Relaxed structures: NbMoSe4

The amount of Ga in a sheet of NbMoSe4 was varied, by putting it in place of one Nb atom in cells of 36 and 24 atoms. In each cell the atoms and the in-plane lattice relaxed.

Ga substituting for Nb in a sheet of NbMoSe4, 16.7% Ga, relaxed in PBEsol (Quantum ESPRESSO):
36
Lattice="0 -11.6759 0 9.954 5.838 0 0 0 16.3882" pbc="T T F"
Se 3.319 -9.622 6.55
Se 1.659 -6.847 6.535
Se 5.028 -6.827 6.496
Se 3.329 -3.926 6.485
Se 6.636 -3.86 6.506
Se 9.953 -3.784 6.55
Se 8.244 -0.989 6.496
Se 9.943 1.912 6.485
Se 6.636 1.978 6.506
Se 1.659 -1.132 6.556
Se 4.938 -1.006 6.554
Se 8.334 4.832 6.554
Mo 3.377 -7.666 8.194
Nb 1.659 -4.874 8.194
Nb 4.969 -4.9 8.194
Nb 8.272 -4.83 8.194
Mo 3.351 -2.073 8.194
Mo 6.642 -1.949 8.194
Mo 9.895 -1.828 8.194
Ga 1.659 0.858 8.194
Nb 8.303 0.938 8.194
Nb 5 1.008 8.194
Mo 9.921 3.765 8.194
Mo 6.63 3.889 8.194
Se 3.319 -9.622 9.838
Se 9.953 -3.784 9.838
Se 1.659 -1.132 9.833
Se 4.938 -1.006 9.834
Se 8.334 4.832 9.834
Se 1.659 -6.847 9.853
Se 5.028 -6.827 9.892
Se 3.329 -3.926 9.903
Se 6.636 -3.86 9.882
Se 8.244 -0.989 9.892
Se 9.943 1.912 9.903
Se 6.636 1.978 9.882

Ga substituting for Nb in a sheet of NbMoSe4, 25% Ga, relaxed in PBEsol (Quantum ESPRESSO):
24
Lattice="6.6134 5.8554 0 -6.6134 5.8554 0 0 0 16.3882" pbc="T T F"
Se -0.005 2.059 6.544
Se -1.719 4.861 6.511
Se 1.653 4.851 6.519
Se 5.025 4.861 6.511
Se -0.011 7.782 6.485
Se 3.317 7.782 6.485
Se -3.302 7.915 6.544
Se -4.96 4.733 6.561
Mo -3.271 3.798 8.194
Mo -0.04 4.011 8.194
Mo 3.347 4.011 8.194
Ga -4.96 6.753 8.194
Nb -1.645 6.824 8.194
Nb 1.653 6.806 8.194
Nb 4.952 6.824 8.194
Mo -0.036 9.654 8.194
Se -0.005 2.059 9.845
Se -4.96 4.733 9.827
Se -3.302 7.915 9.845
Se -1.719 4.861 9.877
Se 1.653 4.851 9.869
Se 5.025 4.861 9.877
Se -0.011 7.782 9.903
Se 3.317 7.782 9.903
